WHfO4 (Pnc2)

This crystal was built from WTiO4 (Pnc2; itself made from TiO2 by substitution) by replacing Ti by Hf.

Method
PBEsol: plane-wave DFT (VASP), gave the structure
SevenNet-0: machine-learned potential, relaxed for itself

Computing times, on virtual CPUs of a shared server
Method | k-points | One run
PBEsol (VASP) | 7×8×6 | 3.3 min on 2 CPUs
r2SCAN (VASP) | 7×8×6 | 97 s on 16 CPUs
HSE06 (VASP) | 4×4×4 | 19 min on 16 CPUs
SevenNet-0 | n/a | under 1 s on 1 CPU
One run is the wall time to compute the 12-atom cell from scratch, at fixed geometry with those k-points, plus any analysis of its bands, orbitals and charges, which differs between methods.

The density of states is a broadened average over interpolated bands, and can be 20% or more from the value at the Fermi level itself.

Structure
The crystal is orthorhombic (Pnc2). Its primitive cell in extended XYZ format, in Å:
12
Lattice="5.104 0 0 0 4.7287 0 0 0 5.7815" pbc="T T T"
O 3.415 1.282 3.614
O 4.371 3.598 5.091
O 0.733 1.131 5.091
O 1.689 3.447 3.614
O 0.733 1.233 2.2
O 1.689 3.646 0.723
O 3.415 1.082 0.723
O 4.371 3.495 2.2
Hf 2.552 0 4.901
Hf 2.552 2.364 2.011
W 0 2.364 3.706
W 0 0 0.815

Stability
At 0 K, SevenNet-0 finds it unstable against strain.

Properties
Method | Formation energy (eV/atom) | Volume per atom (Å³) | Density of states within 0.4 eV of E_F (states/eV per atom)
PBEsol | −2.615 | 11.63 | 0.57
SevenNet-0 | n/a | 12.48 | n/a

It has no band gap in PBEsol, and the states at the Fermi level are mainly W d.